Ti4Ta2HfVSi8 (Cmmm)

This crystal was built from Ti2TaVSi4 (Pmm2; itself made from TiSi by substitution) by replacing 50% of the V by Hf in an ordered pattern.

Method
Quantum ESPRESSO relaxed the cell in PBEsol, with GBRV 1.5 ultrasoft PBEsol pseudopotentials, cutoffs of 50 Ry for the orbitals and 400 Ry for the density, and Gaussian smearing of 0.1 eV. A copy was also relaxed with the machine-learned potential PET-OMat-S.

Computing times, on virtual CPUs of a shared server
Method | k-points | One run
PBEsol (Quantum ESPRESSO) | 6×6×4 | 2.9 min on 16 CPUs
PET-OMat-S | n/a | under 1 s on 1 CPU
One run is the wall time to compute the 16-atom cell from scratch, at fixed geometry with those k-points, plus any analysis of its bands, orbitals and charges, which differs between methods.

The density of states is a broadened average over interpolated bands, and can be 20% or more from the value at the Fermi level itself.

Properties
Property | PBEsol | PET-OMat-S
Formation energy (eV/atom) | −0.481 | −0.403
Volume per atom (Å³) | 14.71 | 15.21
Bulk modulus (GPa) | n/a | 142
Density of states within 0.4 eV of E_F (states/eV per atom) | 0.58 | n/a

It has no band gap in PBEsol. Local-orbital vdW-DF in the program SIESTA disagrees on the formation energy, giving −0.270 eV/atom.

Stability
At 0 K, PET-OMat-S finds it unstable, with imaginary vibration at the zone centre (down to 48i cm⁻¹). Its PBEsol energy of mixing from Ti2TaVSi4 and Ti2TaHfSi4 in the Pmmm structure is +7 meV/atom.

Structure
The crystal is orthorhombic (Cmmm). Its primitive cell in extended XYZ format, in Å:
16
Lattice="3.5815 0 -4.4042 -3.5815 0 -4.4042 0 7.4584 0" pbc="T T T"
Si 0 1.871 -6.278
Si 0 1.871 -2.083
Si 0 5.587 -6.278
Si 0 5.587 -2.083
Si 1.728 5.573 -4.181
Si -1.728 5.573 -4.181
Si 1.728 1.885 -4.181
Si -1.728 1.885 -4.181
Ti -1.791 3.729 -6.383
Ti 1.791 3.729 -6.383
Ti -1.791 0 -6.383
Ti 1.791 0 -6.383
Hf 0 3.729 -8.585
V 0 3.729 -4.181
Ta 0 0 -8.585
Ta 0 0 -4.181